Relaxed structures: BaNi3

Biaxial strain was applied to BaNi3 in the (0001) plane. Positive strain is tensile. The atoms and the rest of the lattice relaxed, so that the only stress is the imposed one.

BaNi3 (R-3m), -3% biaxial strain in the (0001) plane, relaxed in r2SCAN (VASP):
{"group": "R-3m", "cell": {"a": 3.963, "c": 16.113}, "sites": [["Ba", "3a", 0, 0, 0], ["Ni", "3b", 0, 0, 0.5], ["Ni", "6c", 0, 0, 0.1838]]}

BaNi3 (R-3m), -3% biaxial strain in the (0001) plane, relaxed in PBEsol (VASP):
{"group": "R-3m", "cell": {"a": 3.941, "c": 15.837}, "sites": [["Ba", "3a", 0, 0, 0], ["Ni", "3b", 0, 0, 0.5], ["Ni", "6c", 0, 0, 0.1854]]}

BaNi3 (R-3m), -1.5% biaxial strain in the (0001) plane, relaxed in r2SCAN (VASP):
{"group": "R-3m", "cell": {"a": 4.025, "c": 16.014}, "sites": [["Ba", "3a", 0, 0, 0], ["Ni", "3b", 0, 0, 0.5], ["Ni", "6c", 0, 0, 0.1818]]}

BaNi3 (R-3m), -1.5% biaxial strain in the (0001) plane, relaxed in PBEsol (VASP):
{"group": "R-3m", "cell": {"a": 4.002, "c": 15.74}, "sites": [["Ba", "3a", 0, 0, 0], ["Ni", "3b", 0, 0, 0.5], ["Ni", "6c", 0, 0, 0.183]]}

BaNi3 (R-3m), +1.5% biaxial strain in the (0001) plane, relaxed in r2SCAN (VASP):
{"group": "R-3m", "cell": {"a": 4.147, "c": 15.845}, "sites": [["Ba", "3a", 0, 0, 0], ["Ni", "3b", 0, 0, 0.5], ["Ni", "6c", 0, 0, 0.1795]]}

BaNi3 (R-3m), +1.5% biaxial strain in the (0001) plane, relaxed in PBEsol (VASP):
{"group": "R-3m", "cell": {"a": 4.124, "c": 15.582}, "sites": [["Ba", "3a", 0, 0, 0], ["Ni", "3b", 0, 0, 0.5], ["Ni", "6c", 0, 0, 0.1804]]}

BaNi3 (R-3m), +3% biaxial strain in the (0001) plane, relaxed in r2SCAN (VASP):
{"group": "R-3m", "cell": {"a": 4.208, "c": 15.771}, "sites": [["Ba", "3a", 0, 0, 0], ["Ni", "3b", 0, 0, 0.5], ["Ni", "6c", 0, 0, 0.1789]]}

BaNi3 (R-3m), +3% biaxial strain in the (0001) plane, relaxed in PBEsol (VASP):
{"group": "R-3m", "cell": {"a": 4.185, "c": 15.513}, "sites": [["Ba", "3a", 0, 0, 0], ["Ni", "3b", 0, 0, 0.5], ["Ni", "6c", 0, 0, 0.1797]]}

BaNi3 (R-3m), +3% biaxial strain in the (0001) plane, other dimensions held, relaxed in r2SCAN (VASP):
{"group": "R-3m", "cell": {"a": 4.208, "c": 15.928}, "sites": [["Ba", "3a", 0, 0, 0], ["Ni", "3b", 0, 0, 0.5], ["Ni", "6c", 0, 0, 0.1787]]}

BaNi3 (R-3m), +3% biaxial strain in the (0001) plane, other dimensions held, relaxed in PBEsol (VASP):
{"group": "R-3m", "cell": {"a": 4.185, "c": 15.656}, "sites": [["Ba", "3a", 0, 0, 0], ["Ni", "3b", 0, 0, 0.5], ["Ni", "6c", 0, 0, 0.1794]]}
